Relaxed structures: Ni3Sb

In Ni3Sb, every Ni atom was replaced by Mn, Fe, Ru or Ag. Each began in the structure of Ni3Sb, and the atoms and the lattice relaxed within its symmetry.

Mn3Sb (Pm-3m), spin-polarized, relaxed in PBEsol (VASP):
{"group": "Pm-3m", "cell": {"a": 3.759}, "sites": [["Mn", "3c", 0, 0.5, 0.5], ["Sb", "1a", 0, 0, 0]]}

Mn3Sb (Pm-3m), spin-polarized, relaxed in PBE (GPAW):
{"group": "Pm-3m", "cell": {"a": 3.811}, "sites": [["Mn", "3c", 0, 0.5, 0.5], ["Sb", "1a", 0, 0, 0]]}

Fe3Sb (Pm-3m), spin-polarized, relaxed in PBEsol (VASP):
{"group": "Pm-3m", "cell": {"a": 3.763}, "sites": [["Fe", "3c", 0, 0.5, 0.5], ["Sb", "1a", 0, 0, 0]]}

Fe3Sb (Pm-3m), spin-polarized, relaxed in PBE (GPAW):
{"group": "Pm-3m", "cell": {"a": 3.837}, "sites": [["Fe", "3c", 0, 0.5, 0.5], ["Sb", "1a", 0, 0, 0]]}

Ru3Sb (Pm-3m), relaxed in PBE (GPAW):
{"group": "Pm-3m", "cell": {"a": 3.947}, "sites": [["Ru", "3c", 0, 0.5, 0.5], ["Sb", "1a", 0, 0, 0]]}

Ag3Sb (Pm-3m), relaxed in PBEsol (VASP):
{"group": "Pm-3m", "cell": {"a": 4.201}, "sites": [["Ag", "3c", 0, 0.5, 0.5], ["Sb", "1a", 0, 0, 0]]}

Ru3Sb (Pm-3m), held on the lattice of Ni3Sb, relaxed in PBEsol (VASP):
{"group": "Pm-3m", "cell": {"a": 3.681}, "sites": [["Ru", "3c", 0, 0.5, 0.5], ["Sb", "1a", 0, 0, 0]]}

Ru3Sb (Pm-3m), held on the lattice of Ni3Sb, relaxed in PBE (GPAW):
{"group": "Pm-3m", "cell": {"a": 3.732}, "sites": [["Ru", "3c", 0, 0.5, 0.5], ["Sb", "1a", 0, 0, 0]]}
